Crystal record: Ba5As2P (Ama2)

Ba5As2P was derived from Ba5As3 (P63/mcm) by replacing 33.3% of the As by P in an ordered pattern.

How was it computed?
VASP relaxed the cell in r2SCAN, with PBE PAW potentials (P, As, Ba_sv_GW), a 520 eV cutoff, Gaussian smearing of 0.1 eV. A copy was also relaxed with PBEsol (GPAW) and the machine-learned potential PET-MAD-S 1.6.

Computing times, on virtual CPUs of a shared Intel Xeon server
Method | k-points | One run
r2SCAN (VASP) | 4×4×4 | not given
r2SCAN (GPAW) | 4×4×4 | 4 min on 8 CPUs
PBEsol (GPAW) | 4×4×4 | 2.8 min on 6 CPUs
PET-MAD-S 1.6 | n/a | under 1 s on 1 CPU
One run is the wall time to compute the 16-atom cell from scratch, at fixed geometry with those k-points, plus any analysis of its bands, orbitals and charges, which differs between methods.

A machine-learned potential finds that this structure, once disturbed, distorts and gains at least 17 meV per atom. The formation energy's elemental references include orthorhombic P. The density of states is a broadened average over interpolated bands, and can be 20% or more from the value at the Fermi level itself. The k-mesh alone can make changes of about 3% in the density of states, so its trend here is hardly resolved.

Where are the atoms?
data_Ba5As2P
_symmetry_space_group_name_H-M 'Ama2'
_symmetry_Int_Tables_number 40
_cell_length_a 7.734
_cell_length_b 9.421
_cell_length_c 16.351
_cell_angle_alpha 90
_cell_angle_beta 90
_cell_angle_gamma 90
loop_
_atom_site_label
_atom_site_fract_x
_atom_site_fract_y
_atom_site_fract_z
As1 0.25 0.1961 0.1955
P1 0.25 0.1958 0.804
As2 0.25 0.1091 0.4996
Ba1 0 0 0.3329
Ba2 0 0 0.6684
Ba3 0.25 0.3732 0.3693
Ba4 0.75 0.1332 0.1327
Ba5 0.75 0.2401 0.4977

What does the calculation predict?
Method | Formation energy (eV/atom) | Volume per atom (Å³) | Density of states within 0.4 eV of E_F (states/eV per atom)
r2SCAN | −1.209 | 37.23 | 0.34
PBEsol | −0.987 | 35.74 | 0.43
PET-MAD-S 1.6 | −1.232 | 37.07 | n/a

It has no band gap in r2SCAN. The hybrid HSE06 in the program VASP has no result, as it failed a test of convergence.

What is known of its stability?
At 0 K, PET-MAD-S 1.6 finds a vibration that is very soft or unstable.